Relaxed structures: Ba2CoAgN

One point defect at a time was put into Ba2CoAgN: Co vacancy; Ag vacancy. The perfect cell has 30 atoms. Its lattice was held, and the atoms relaxed.

A neutral Co vacancy in Ba2CoAgN (P4/mmm), 30-atom cell, spin-polarized, relaxed in r2SCAN (doubtful):
{"group": "I4/mmm", "cell": {"a": 8.198, "c": 21.169}, "sites": [["Ag", "4c", 0, 0.5, 0], ["Ag", "8g", 0, 0.5, 0.1668], ["Ba", "8f", 0.25, 0.25, 0.25], ["Ba", "16m", 0.2438, 0.2438, 0.0831], ["Co", "2b", 0, 0, 0.5], ["Co", "4e", 0, 0, 0.1722], ["Co", "4e", 0, 0, 0.3366], ["N", "4e", 0, 0, 0.092], ["N", "4e", 0, 0, 0.2553], ["N", "4e", 0, 0, 0.4185]]}

A neutral Co vacancy in Ba2CoAgN (P4/mmm), 30-atom cell, spin-polarized, relaxed in PBEsol:
{"group": "I4/mmm", "cell": {"a": 8.056, "c": 21.063}, "sites": [["Ag", "4c", 0, 0.5, 0], ["Ag", "8g", 0, 0.5, 0.1667], ["Ba", "8f", 0.25, 0.25, 0.25], ["Ba", "16m", 0.2474, 0.2474, 0.0836], ["Co", "2b", 0, 0, 0.5], ["Co", "4e", 0, 0, 0.1736], ["Co", "4e", 0, 0, 0.3367], ["N", "4e", 0, 0, 0.0942], ["N", "4e", 0, 0, 0.2558], ["N", "4e", 0, 0, 0.4185]]}

A neutral Co vacancy in Ba2CoAgN (P4/mmm), 30-atom cell, spin-polarized, relaxed in r2SCAN+rVV10 (doubtful):
{"group": "I4/mmm", "cell": {"a": 8.136, "c": 21.102}, "sites": [["Ag", "4c", 0, 0.5, 0], ["Ag", "8g", 0, 0.5, 0.1668], ["Ba", "8f", 0.25, 0.25, 0.25], ["Ba", "16m", 0.2442, 0.2442, 0.083], ["Co", "2b", 0, 0, 0.5], ["Co", "4e", 0, 0, 0.1715], ["Co", "4e", 0, 0, 0.3363], ["N", "4e", 0, 0, 0.0912], ["N", "4e", 0, 0, 0.2548], ["N", "4e", 0, 0, 0.4183]]}

A neutral Ag vacancy in Ba2CoAgN (P4/mmm), 30-atom cell, relaxed in r2SCAN:
{"group": "I4/mmm", "cell": {"a": 8.198, "c": 21.169}, "sites": [["Ag", "2b", 0, 0, 0.5], ["Ag", "4e", 0, 0, 0.17], ["Ag", "4e", 0, 0, 0.3366], ["Ba", "8f", 0.25, 0.25, 0.25], ["Ba", "16m", 0.2465, 0.2465, 0.0827], ["Co", "4c", 0, 0.5, 0], ["Co", "8g", 0, 0.5, 0.1667], ["N", "4d", 0, 0.5, 0.25], ["N", "8g", 0, 0.5, 0.0832]]}

A neutral Ag vacancy in Ba2CoAgN (P4/mmm), 30-atom cell, relaxed in PBEsol:
{"group": "I4/mmm", "cell": {"a": 8.056, "c": 21.063}, "sites": [["Ag", "2b", 0, 0, 0.5], ["Ag", "4e", 0, 0, 0.1704], ["Ag", "4e", 0, 0, 0.3364], ["Ba", "8f", 0.25, 0.25, 0.25], ["Ba", "16m", 0.2467, 0.2467, 0.0828], ["Co", "4c", 0, 0.5, 0], ["Co", "8g", 0, 0.5, "1/6"], ["N", "4d", 0, 0.5, 0.25], ["N", "8g", 0, 0.5, 0.0832]]}

A neutral Ag vacancy in Ba2CoAgN (P4/mmm), 30-atom cell, relaxed in r2SCAN+rVV10:
{"group": "I4/mmm", "cell": {"a": 8.136, "c": 21.102}, "sites": [["Ag", "2b", 0, 0, 0.5], ["Ag", "4e", 0, 0, 0.1703], ["Ag", "4e", 0, 0, 0.3368], ["Ba", "8f", 0.25, 0.25, 0.25], ["Ba", "16m", 0.2462, 0.2462, 0.0826], ["Co", "4c", 0, 0.5, 0], ["Co", "8g", 0, 0.5, 0.1667], ["N", "4d", 0, 0.5, 0.25], ["N", "8g", 0, 0.5, 0.0832]]}
